Computed properties of HfTiSe3S (C2)

This crystal was derived from HfZrS4 (C2/c; itself made from HfS2 by substitution) by replacing Zr by Ti, then replacing 75% of the S by Se in an ordered pattern.

We optimised the atoms and lattice with plane-wave r2SCAN+rVV10 in our DFT code, keeping the symmetry. We then ran the hybrid HSE06 (VASP) on the result. For comparison we relaxed it with rVV10 (our DFT code).

Computing times, on virtual CPUs of a shared AMD EPYC server
Method | k-points | One run
r2SCAN+rVV10 (our DFT code) | 6×6×5 | 2.5 min on 2 CPUs
rVV10 (our DFT code) | 6×6×5 | 2.8 min on 1 CPU
HISS (our DFT code) | 3×3×3 | 1.9 min on 2 CPUs
HSE06 (VASP) | 3×3×3 | not given
One run is the wall time to compute the 12-atom cell from scratch, at fixed geometry with those k-points, plus any analysis of its bands, orbitals and charges, which differs between methods. Semilocal runs correct the energies, forces and stresses of HISS (our DFT code) and HSE06 (VASP) for a coarse k-mesh, and a single run's time leaves them out.

The formation energy's elemental references include the S8 molecule. The HSE06 k-mesh is coarse, which can put its gap about 0.05 eV off.

The crystal is monoclinic (C2). Its primitive cell in extended XYZ format, in Å:
12
Lattice="6.0918 -3.6256 0.0001 6.0918 3.6256 0.0001 0 0 6.2644" pbc="T T T"
Se 7.667 -0.953 3.7
Se 10.642 -0.847 5.778
Se 4.534 0.962 2.553
Se 1.542 -0.847 3.619
Se 4.517 -0.953 5.697
Se 7.649 0.962 0.58
S 7.452 -2.778 0.468
S 4.732 -2.778 2.665
Ti 6.092 -2.745 4.698
Ti 6.092 2.776 1.566
Hf 6.092 0.919 4.698
Hf 6.092 -0.969 1.566

Property | r2SCAN+rVV10 | HSE06 | rVV10
Band gap (eV) | 0.24 | 0.69 | 0.04
Formation energy (eV/atom) | −1.488 | n/a | −1.261
Volume per atom (Å³) | 23.06 | n/a | 23.52
Bulk modulus (GPa) | n/a | n/a | 36
Shear modulus (GPa) | n/a | n/a | 22

The hybrid HISS in our DFT code disagrees on the band gap, giving 1.01 eV.

At 0 K, r2SCAN+rVV10 finds no imaginary vibration at the zone centre. Its r2SCAN+rVV10 energy of mixing from HfTiS4 and HfTiSe4 in the C2/c structure is +4 meV/atom.